Relaxed structures: Cd2SSe

In strained Cd2SSe, one S atom in 8 was replaced by P, Cl or I. All runs used one cell of 32 atoms, in which the atoms and the lattice normal to the strained plane relaxed.

Cd2SSe (P-4m2), under +3% of biaxial strain in the (001) plane, relaxed in PBEsol (Quantum ESPRESSO):
{"group": "P-4m2", "cell": {"a": 4.341, "c": 5.688}, "sites": [["Cd", "2g", 0, 0.5, 0.237], ["S", "1b", 0.5, 0.5, 0], ["Se", "1d", 0, 0, 0.5]]}

P substituting for S in Cd2SSe (P-4m2), under +3% of biaxial strain in the (001) plane, 1 in 8, relaxed in PBEsol (Quantum ESPRESSO):
{"group": "I-42m", "cell": {"a": 12.279, "c": 11.358}, "sites": [["Cd", "8i", 0.1239, 0.1239, 0.6207], ["Cd", "8i", 0.1243, 0.1243, 0.1119], ["Cd", "16j", 0.1248, 0.3743, 0.8814], ["P", "2a", 0, 0, 0], ["S", "2b", 0, 0, 0.5], ["S", "4c", 0, 0.5, 0], ["S", "8i", 0.248, 0.248, 0.5007], ["Se", "16j", 0.0014, 0.25, 0.2492]]}

Cl substituting for S in Cd2SSe (P-4m2), under +3% of biaxial strain in the (001) plane, 1 in 8, relaxed in PBEsol (Quantum ESPRESSO):
{"group": "I-42m", "cell": {"a": 12.279, "c": 11.562}, "sites": [["Cd", "8i", 0.1236, 0.1236, 0.6182], ["Cd", "8i", 0.1373, 0.1373, 0.1279], ["Cd", "16j", 0.1223, 0.3745, 0.3817], ["Cl", "2a", 0, 0, 0], ["S", "2b", 0, 0, 0.5], ["S", "4c", 0, 0.5, 0], ["S", "8i", 0.2471, 0.2471, 0.4968], ["Se", "16j", 0.0022, 0.2502, 0.7513]]}

I substituting for S in Cd2SSe (P-4m2), under +3% of biaxial strain in the (001) plane, 1 in 8, relaxed in PBEsol (Quantum ESPRESSO):
{"group": "I-42m", "cell": {"a": 12.279, "c": 11.727}, "sites": [["Cd", "8i", 0.1222, 0.1222, 0.619], ["Cd", "8i", 0.146, 0.146, 0.1378], ["Cd", "16j", 0.1233, 0.3761, 0.3832], ["I", "2a", 0, 0, 0], ["S", "2b", 0, 0, 0.5], ["S", "4c", 0, 0.5, 0], ["S", "8i", 0.2451, 0.2451, 0.4974], ["Se", "16j", 0.002, 0.2528, 0.7482]]}
